Relaxed structures: Y2Pd3ZnSi4

In Y2Pd3ZnSi4, every Y atom was replaced by Sc, Dy or Lu. Each began in the structure of Y2Pd3ZnSi4, and the atoms and the lattice relaxed within its symmetry.

Y2Pd3ZnSi4 (P-4m2), relaxed in PBEsol (our DFT code):
{"group": "P-4m2", "cell": {"a": 4.068, "c": 10.107}, "sites": [["Pd", "1a", 0, 0, 0], ["Pd", "2g", 0, 0.5, 0.6257], ["Si", "1c", 0.5, 0.5, 0.5], ["Si", "1d", 0, 0, 0.5], ["Si", "2g", 0, 0.5, 0.8597], ["Y", "2g", 0, 0.5, 0.2506], ["Zn", "1b", 0.5, 0.5, 0]]}

Y2Pd3ZnSi4 (P-4m2), relaxed in vdW-DF3-opt1 (Quantum ESPRESSO):
{"group": "P-4m2", "cell": {"a": 4.085, "c": 10.163}, "sites": [["Pd", "1a", 0, 0, 0], ["Pd", "2g", 0, 0.5, 0.6266], ["Si", "1c", 0.5, 0.5, 0.5], ["Si", "1d", 0, 0, 0.5], ["Si", "2g", 0, 0.5, 0.8604], ["Y", "2g", 0, 0.5, 0.2492], ["Zn", "1b", 0.5, 0.5, 0]]}

Y2Pd3ZnSi4 (P-4m2), relaxed in LDA (GPAW):
{"group": "P-4m2", "cell": {"a": 4.04, "c": 10.016}, "sites": [["Pd", "1a", 0, 0, 0], ["Pd", "2g", 0, 0.5, 0.6263], ["Si", "1c", 0.5, 0.5, 0.5], ["Si", "1d", 0, 0, 0.5], ["Si", "2g", 0, 0.5, 0.8605], ["Y", "2g", 0, 0.5, 0.2501], ["Zn", "1b", 0.5, 0.5, 0]]}

Y2Pd3ZnSi4 (P-4m2), relaxed in HISS (our DFT code):
{"group": "P-4m2", "cell": {"a": 4.079, "c": 10.159}, "sites": [["Pd", "1a", 0, 0, 0], ["Pd", "2g", 0, 0.5, 0.6239], ["Si", "1c", 0.5, 0.5, 0.5], ["Si", "1d", 0, 0, 0.5], ["Si", "2g", 0, 0.5, 0.8582], ["Y", "2g", 0, 0.5, 0.2514], ["Zn", "1b", 0.5, 0.5, 0]]}

Sc2Pd3ZnSi4 (P-4m2), relaxed in vdW-DF3-opt1 (Quantum ESPRESSO):
{"group": "P-4m2", "cell": {"a": 3.804, "c": 10.982}, "sites": [["Pd", "1a", 0, 0, 0], ["Pd", "2g", 0, 0.5, 0.6413], ["Sc", "2g", 0, 0.5, 0.2295], ["Si", "1c", 0.5, 0.5, 0.5], ["Si", "1d", 0, 0, 0.5], ["Si", "2g", 0, 0.5, 0.8555], ["Zn", "1b", 0.5, 0.5, 0]]}

Sc2Pd3ZnSi4 (P-4m2), relaxed in r2SCAN (our DFT code):
{"group": "P-4m2", "cell": {"a": 3.812, "c": 10.973}, "sites": [["Pd", "1a", 0, 0, 0], ["Pd", "2g", 0, 0.5, 0.6396], ["Sc", "2g", 0, 0.5, 0.2303], ["Si", "1c", 0.5, 0.5, 0.5], ["Si", "1d", 0, 0, 0.5], ["Si", "2g", 0, 0.5, 0.8548], ["Zn", "1b", 0.5, 0.5, 0]]}

Sc2Pd3ZnSi4 (P-4m2), relaxed in HISS (our DFT code):
{"group": "P-4m2", "cell": {"a": 3.781, "c": 11.049}, "sites": [["Pd", "1a", 0, 0, 0], ["Pd", "2g", 0, 0.5, 0.6402], ["Sc", "2g", 0, 0.5, 0.2308], ["Si", "1c", 0.5, 0.5, 0.5], ["Si", "1d", 0, 0, 0.5], ["Si", "2g", 0, 0.5, 0.8538], ["Zn", "1b", 0.5, 0.5, 0]]}

Dy2Pd3ZnSi4 (P-4m2), spin-polarized, relaxed in r2SCAN (our DFT code):
{"group": "P-4m2", "cell": {"a": 4.105, "c": 10.213}, "sites": [["Dy", "2g", 0, 0.5, 0.2514], ["Pd", "1a", 0, 0, 0], ["Pd", "2g", 0, 0.5, 0.6253], ["Si", "1c", 0.5, 0.5, 0.5], ["Si", "1d", 0, 0, 0.5], ["Si", "2g", 0, 0.5, 0.8604], ["Zn", "1b", 0.5, 0.5, 0]]}

Dy2Pd3ZnSi4 (P-4m2), spin-polarized, relaxed in HISS (our DFT code):
{"group": "P-4m2", "cell": {"a": 4.084, "c": 10.139}, "sites": [["Dy", "2g", 0, 0.5, 0.2519], ["Pd", "1a", 0, 0, 0], ["Pd", "2g", 0, 0.5, 0.6235], ["Si", "1c", 0.5, 0.5, 0.5], ["Si", "1d", 0, 0, 0.5], ["Si", "2g", 0, 0.5, 0.8582], ["Zn", "1b", 0.5, 0.5, 0]]}

Lu2Pd3ZnSi4 (P-4m2), relaxed in LDA (GPAW):
{"group": "P-4m2", "cell": {"a": 3.872, "c": 10.597}, "sites": [["Lu", "2g", 0, 0.5, 0.2383], ["Pd", "1a", 0, 0, 0], ["Pd", "2g", 0, 0.5, 0.637], ["Si", "1c", 0.5, 0.5, 0.5], ["Si", "1d", 0, 0, 0.5], ["Si", "2g", 0, 0.5, 0.8582], ["Zn", "1b", 0.5, 0.5, 0]]}

Lu2Pd3ZnSi4 (P-4m2), relaxed in r2SCAN (our DFT code):
{"group": "P-4m2", "cell": {"a": 3.933, "c": 10.691}, "sites": [["Lu", "2g", 0, 0.5, 0.2397], ["Pd", "1a", 0, 0, 0], ["Pd", "2g", 0, 0.5, 0.6352], ["Si", "1c", 0.5, 0.5, 0.5], ["Si", "1d", 0, 0, 0.5], ["Si", "2g", 0, 0.5, 0.8577], ["Zn", "1b", 0.5, 0.5, 0]]}

Lu2Pd3ZnSi4 (P-4m2), relaxed in HSE06 (our DFT code):
{"group": "P-4m2", "cell": {"a": 3.945, "c": 10.686}, "sites": [["Lu", "2g", 0, 0.5, 0.2422], ["Pd", "1a", 0, 0, 0], ["Pd", "2g", 0, 0.5, 0.6338], ["Si", "1c", 0.5, 0.5, 0.5], ["Si", "1d", 0, 0, 0.5], ["Si", "2g", 0, 0.5, 0.8569], ["Zn", "1b", 0.5, 0.5, 0]]}

Lu2Pd3ZnSi4 (P-4m2), relaxed in HISS (our DFT code):
{"group": "P-4m2", "cell": {"a": 3.92, "c": 10.726}, "sites": [["Lu", "2g", 0, 0.5, 0.2412], ["Pd", "1a", 0, 0, 0], ["Pd", "2g", 0, 0.5, 0.6348], ["Si", "1c", 0.5, 0.5, 0.5], ["Si", "1d", 0, 0, 0.5], ["Si", "2g", 0, 0.5, 0.8571], ["Zn", "1b", 0.5, 0.5, 0]]}

Sc2Pd3ZnSi4 (P-4m2), held on the lattice of Y2Pd3ZnSi4, relaxed in PBEsol (our DFT code):
{"group": "P-4m2", "cell": {"a": 4.068, "c": 10.107}, "sites": [["Pd", "1a", 0, 0, 0], ["Pd", "2g", 0, 0.5, 0.6276], ["Sc", "2g", 0, 0.5, 0.2473], ["Si", "1c", 0.5, 0.5, 0.5], ["Si", "1d", 0, 0, 0.5], ["Si", "2g", 0, 0.5, 0.8586], ["Zn", "1b", 0.5, 0.5, 0]]}

Sc2Pd3ZnSi4 (P-4m2), held on the lattice of Y2Pd3ZnSi4, relaxed in r2SCAN (our DFT code):
{"group": "P-4m2", "cell": {"a": 4.088, "c": 10.205}, "sites": [["Pd", "1a", 0, 0, 0], ["Pd", "2g", 0, 0.5, 0.6275], ["Sc", "2g", 0, 0.5, 0.246], ["Si", "1c", 0.5, 0.5, 0.5], ["Si", "1d", 0, 0, 0.5], ["Si", "2g", 0, 0.5, 0.858], ["Zn", "1b", 0.5, 0.5, 0]]}

Sc2Pd3ZnSi4 (P-4m2), held on the lattice of Y2Pd3ZnSi4, relaxed in HISS (our DFT code):
{"group": "P-4m2", "cell": {"a": 4.079, "c": 10.16}, "sites": [["Pd", "1a", 0, 0, 0], ["Pd", "2g", 0, 0.5, 0.6259], ["Sc", "2g", 0, 0.5, 0.2476], ["Si", "1c", 0.5, 0.5, 0.5], ["Si", "1d", 0, 0, 0.5], ["Si", "2g", 0, 0.5, 0.8566], ["Zn", "1b", 0.5, 0.5, 0]]}
